Relaxed structures: WO3

The amount of Li in WO3 was varied, by putting it in place of one W atom in cells of 32 and 16 atoms. In each cell the atoms and the lattice relaxed.

Li substituting for W in WO3 (P4/nmm), 12.5% Li, relaxed in r2SCAN (VASP):
32
Lattice="-0.0522 0 7.4726 5.4319 5.4465 3.6996 -5.4841 5.4465 3.773" pbc="T T T"
O 1.266 1.406 3.381
O 1.268 4.106 3.677
O 4.005 4.072 3.652
W -0.165 2.989 3.753
O -1.45 4.102 4.019
O -4.132 4.107 4.163
O 2.559 5.446 5.527
O 0.08 2.498 5.586
O -0.748 5.446 6.561
O -1.53 4.355 6.928
O -1.53 6.538 6.928
O 1.272 4.05 7.428
O 3.996 4.093 7.392
W 2.806 5.446 7.382
O 1.272 6.843 7.428
O 3.996 6.8 7.392
W 0.185 2.587 7.516
W 0.185 8.306 7.516
W -3.235 5.446 7.585
O -0.412 2.953 9.27
O -3.092 5.446 9.299
O 2.539 5.446 9.263
O -0.412 7.94 9.27
O 1.214 9.486 10.853
W 2.758 5.446 11.116
O 1.216 6.786 11.149
O 3.952 6.821 11.125
Li -2.844 5.446 11.189
W -0.217 7.903 11.226
O -1.503 6.791 11.492
O -4.184 6.785 11.636
O 0.028 8.395 13.059

Li substituting for W in WO3 (P4/nmm), 12.5% Li, relaxed in PBEsol (VASP):
32
Lattice="-0.0496 0 7.49 5.4152 5.434 3.71 -5.4649 5.434 3.78" pbc="T T T"
O 1.269 1.41 3.393
O 1.271 4.099 3.687
O 3.995 4.058 3.66
W -0.168 2.965 3.762
O -1.451 4.091 4.023
O -4.123 4.099 4.164
O 2.569 5.434 5.539
O 0.082 2.505 5.599
O -0.729 5.434 6.59
O -1.515 4.344 6.951
O -1.515 6.524 6.951
O 1.269 4.047 7.443
O 3.987 4.079 7.411
W 2.775 5.434 7.398
O 1.269 6.82 7.443
O 3.987 6.789 7.411
W 0.165 2.579 7.531
W 0.165 8.288 7.531
W -3.21 5.434 7.602
O -0.391 2.943 9.298
O -3.078 5.434 9.319
O 2.546 5.434 9.283
O -0.391 7.925 9.298
O 1.219 9.458 10.883
W 2.729 5.434 11.14
O 3.945 6.81 11.15
Li -2.837 5.434 11.212
O 1.221 6.769 11.177
W -0.218 7.903 11.252
O -1.501 6.777 11.513
O -4.173 6.768 11.654
O 0.032 8.363 13.089
